Relaxed structures: ScAlO3

Hydrostatic pressure was applied to ScAlO3. The atoms and the lattice relaxed at each pressure.

ScAlO3 (R3c), at 2.5 GPa, relaxed in PBEsol (GPAW):
{"group": "R3c", "cell": {"a": 5.057, "c": 13.106}, "sites": [["Al", "6a", 0, 0, 0.1491], ["O", "18b", 0.0152, 0.3944, 0.9117], ["Sc", "6a", 0, 0, 0.3658]]}

ScAlO3 (R3c), at 5 GPa, relaxed in PBEsol (GPAW):
{"group": "R3c", "cell": {"a": 5.043, "c": 13.015}, "sites": [["Al", "6a", 0, 0, 0.3509], ["O", "18b", 0.0618, 0.3483, 0.4219], ["Sc", "6a", 0, 0, 0.1333]]}

ScAlO3 (R3c), at 7.5 GPa, relaxed in PBEsol (GPAW):
{"group": "R3c", "cell": {"a": 5.03, "c": 12.925}, "sites": [["Al", "6a", 0, 0, 0.3509], ["O", "18b", 0.0625, 0.3481, 0.4222], ["Sc", "6a", 0, 0, 0.1324]]}
